Computed properties of BaPd3Ga4 (P4/mmm)

The starting structure is a calculated one from the Alexandria database (agm006101438).

Method
We optimised the atoms and lattice with plane-wave r2SCAN in our DFT code, keeping the symmetry. For comparison we relaxed it with PBEsol (our DFT code), the machine-learned potential PET-MAD-S 1.6 and the hybrid HSE06 (our DFT code).

Computing times, on virtual CPUs of a shared AMD EPYC server
Method | k-points | One run
r2SCAN (our DFT code) | 8×8×4 | 63 s on 1 CPU
r2SCAN (VASP) | 8×8×4 | not given
PBEsol (our DFT code) | 8×8×4 | 42 s on 1 CPU
r2SCAN+D3(BJ)-ATM (our DFT code) | 8×8×4 | 37 s on 1 CPU
HSE06 (our DFT code) | 8×8×4 | 56 s on 8 CPUs
HSE03 (our DFT code) | 8×8×4 | 72 s on 8 CPUs
PET-MAD-S 1.6 | n/a | under 1 s on 1 CPU
One run is the wall time to compute the 8-atom cell from scratch, at fixed geometry with those k-points, plus any analysis of its bands, orbitals and charges, which differs between methods.

HSE06 tends to make a metal's bands too wide and its moments too large, so a GGA is often nearer to measurement. The density of states is a broadened average over interpolated bands, and can be 20% or more from the value at the Fermi level itself.

Structure
data_BaPd3Ga4
_symmetry_space_group_name_H-M 'P4/mmm'
_symmetry_Int_Tables_number 123
_cell_length_a 4.396
_cell_length_b 4.396
_cell_length_c 8.275
_cell_angle_alpha 90
_cell_angle_beta 90
_cell_angle_gamma 90
loop_
_atom_site_label
_atom_site_fract_x
_atom_site_fract_y
_atom_site_fract_z
Ga1 0 0.5 0.3353
Pd1 0 0 0.5
Pd2 0.5 0.5 0.1797
Ba1 0 0 0

Stability
At 0 K, PBEsol finds no imaginary vibration at the zone centre.

Properties
Method | Formation energy (eV/atom) | Bulk modulus (GPa) | Density of states within 0.4 eV of E_F (states/eV per atom) | Shear modulus (GPa)
r2SCAN | −0.584 | n/a | 0.42 | n/a
PBEsol | −0.564 | 85 | 0.46 | n/a
PET-MAD-S 1.6 | −0.589 | 79 | n/a | 21
HSE06 | −0.665 | 70 | 0.37 | 16